Relaxed structures: Al4P3As

Hydrostatic pressure was applied to Al4P3As. The atoms and the lattice relaxed at each pressure.

Al4P3As (R3m), relaxed in r2SCAN (VASP):
{"group": "R3m", "cell": {"a": 3.905, "c": 38.267}, "sites": [["Al", "3a", 0, 0, 0.0006], ["Al", "3a", 0, 0, 0.2518], ["Al", "3a", 0, 0, 0.4982], ["Al", "3a", 0, 0, 0.7494], ["As", "3a", 0, 0, 0.1877], ["P", "3a", 0, 0, 0.4363], ["P", "3a", 0, 0, 0.6875], ["P", "3a", 0, 0, 0.9386]]}

Al4P3As (R3m), relaxed in vdW-DF-cx (Quantum ESPRESSO):
{"group": "R3m", "cell": {"a": 3.909, "c": 38.314}, "sites": [["Al", "3a", 0, 0, 0.0006], ["Al", "3a", 0, 0, 0.2519], ["Al", "3a", 0, 0, 0.4981], ["Al", "3a", 0, 0, 0.7494], ["As", "3a", 0, 0, 0.1878], ["P", "3a", 0, 0, 0.4362], ["P", "3a", 0, 0, 0.6874], ["P", "3a", 0, 0, 0.9387]]}

Al4P3As (R3m), relaxed in LAK (VASP):
{"group": "R3m", "cell": {"a": 3.927, "c": 38.495}, "sites": [["Al", "3a", 0, 0, 0.0006], ["Al", "3a", 0, 0, 0.2519], ["Al", "3a", 0, 0, 0.4981], ["Al", "3a", 0, 0, 0.7493], ["As", "3a", 0, 0, 0.1877], ["P", "3a", 0, 0, 0.4362], ["P", "3a", 0, 0, 0.6874], ["P", "3a", 0, 0, 0.9388]]}

Al4P3As (R3m), at 2 GPa, relaxed in r2SCAN (VASP):
{"group": "R3m", "cell": {"a": 3.876, "c": 37.988}, "sites": [["Al", "3a", 0, 0, 0.0006], ["Al", "3a", 0, 0, 0.2518], ["Al", "3a", 0, 0, 0.4982], ["Al", "3a", 0, 0, 0.7494], ["As", "3a", 0, 0, 0.1877], ["P", "3a", 0, 0, 0.4363], ["P", "3a", 0, 0, 0.6875], ["P", "3a", 0, 0, 0.9386]]}

Al4P3As (R3m), at 2 GPa, relaxed in PBEsol (VASP):
{"group": "R3m", "cell": {"a": 3.875, "c": 37.975}, "sites": [["Al", "3a", 0, 0, 0.0006], ["Al", "3a", 0, 0, 0.2519], ["Al", "3a", 0, 0, 0.4981], ["Al", "3a", 0, 0, 0.7494], ["As", "3a", 0, 0, 0.1878], ["P", "3a", 0, 0, 0.4362], ["P", "3a", 0, 0, 0.6874], ["P", "3a", 0, 0, 0.9386]]}

Al4P3As (R3m), at 4 GPa, relaxed in r2SCAN (VASP):
{"group": "R3m", "cell": {"a": 3.85, "c": 37.733}, "sites": [["Al", "3a", 0, 0, 0.2506], ["Al", "3a", 0, 0, 0.5018], ["Al", "3a", 0, 0, 0.7482], ["Al", "3a", 0, 0, 0.9994], ["As", "3a", 0, 0, 0.8122], ["P", "3a", 0, 0, 0.0614], ["P", "3a", 0, 0, 0.3126], ["P", "3a", 0, 0, 0.5637]]}

Al4P3As (R3m), at 4 GPa, relaxed in PBEsol (VASP):
{"group": "R3m", "cell": {"a": 3.848, "c": 37.709}, "sites": [["Al", "3a", 0, 0, 0.0006], ["Al", "3a", 0, 0, 0.2519], ["Al", "3a", 0, 0, 0.498], ["Al", "3a", 0, 0, 0.7494], ["As", "3a", 0, 0, 0.1879], ["P", "3a", 0, 0, 0.4361], ["P", "3a", 0, 0, 0.6874], ["P", "3a", 0, 0, 0.9386]]}

Al4P3As (R3m), at 6 GPa, relaxed in r2SCAN (VASP):
{"group": "R3m", "cell": {"a": 3.827, "c": 37.499}, "sites": [["Al", "3a", 0, 0, 0.2506], ["Al", "3a", 0, 0, 0.5019], ["Al", "3a", 0, 0, 0.7482], ["Al", "3a", 0, 0, 0.9994], ["As", "3a", 0, 0, 0.8122], ["P", "3a", 0, 0, 0.0614], ["P", "3a", 0, 0, 0.3126], ["P", "3a", 0, 0, 0.5638]]}

Al4P3As (R3m), at 6 GPa, relaxed in PBEsol (VASP):
{"group": "R3m", "cell": {"a": 3.823, "c": 37.465}, "sites": [["Al", "3a", 0, 0, 0.2506], ["Al", "3a", 0, 0, 0.502], ["Al", "3a", 0, 0, 0.7481], ["Al", "3a", 0, 0, 0.9994], ["As", "3a", 0, 0, 0.8121], ["P", "3a", 0, 0, 0.0614], ["P", "3a", 0, 0, 0.3126], ["P", "3a", 0, 0, 0.5639]]}

Al4P3As (R3m), at 8 GPa, relaxed in r2SCAN (VASP):
{"group": "R3m", "cell": {"a": 3.804, "c": 37.28}, "sites": [["Al", "3a", 0, 0, 0.0006], ["Al", "3a", 0, 0, 0.2518], ["Al", "3a", 0, 0, 0.4981], ["Al", "3a", 0, 0, 0.7494], ["As", "3a", 0, 0, 0.1879], ["P", "3a", 0, 0, 0.4362], ["P", "3a", 0, 0, 0.6874], ["P", "3a", 0, 0, 0.9386]]}

Al4P3As (R3m), at 8 GPa, relaxed in PBEsol (VASP):
{"group": "R3m", "cell": {"a": 3.8, "c": 37.239}, "sites": [["Al", "3a", 0, 0, 0.2506], ["Al", "3a", 0, 0, 0.502], ["Al", "3a", 0, 0, 0.748], ["Al", "3a", 0, 0, 0.9994], ["As", "3a", 0, 0, 0.8121], ["P", "3a", 0, 0, 0.0614], ["P", "3a", 0, 0, 0.3126], ["P", "3a", 0, 0, 0.5639]]}

Al4P3As (R3m), at 8 GPa, relaxed in vdW-DF-cx (Quantum ESPRESSO):
{"group": "R3m", "cell": {"a": 3.804, "c": 37.277}, "sites": [["Al", "3a", 0, 0, 0.2506], ["Al", "3a", 0, 0, 0.502], ["Al", "3a", 0, 0, 0.748], ["Al", "3a", 0, 0, 0.9994], ["As", "3a", 0, 0, 0.8121], ["P", "3a", 0, 0, 0.0614], ["P", "3a", 0, 0, 0.3126], ["P", "3a", 0, 0, 0.5639]]}

Al4P3As (R3m), at 8 GPa, relaxed in LAK (VASP):
{"group": "R3m", "cell": {"a": 3.825, "c": 37.493}, "sites": [["Al", "3a", 0, 0, 0.2506], ["Al", "3a", 0, 0, 0.5021], ["Al", "3a", 0, 0, 0.748], ["Al", "3a", 0, 0, 0.9994], ["As", "3a", 0, 0, 0.8121], ["P", "3a", 0, 0, 0.0614], ["P", "3a", 0, 0, 0.3125], ["P", "3a", 0, 0, 0.5639]]}
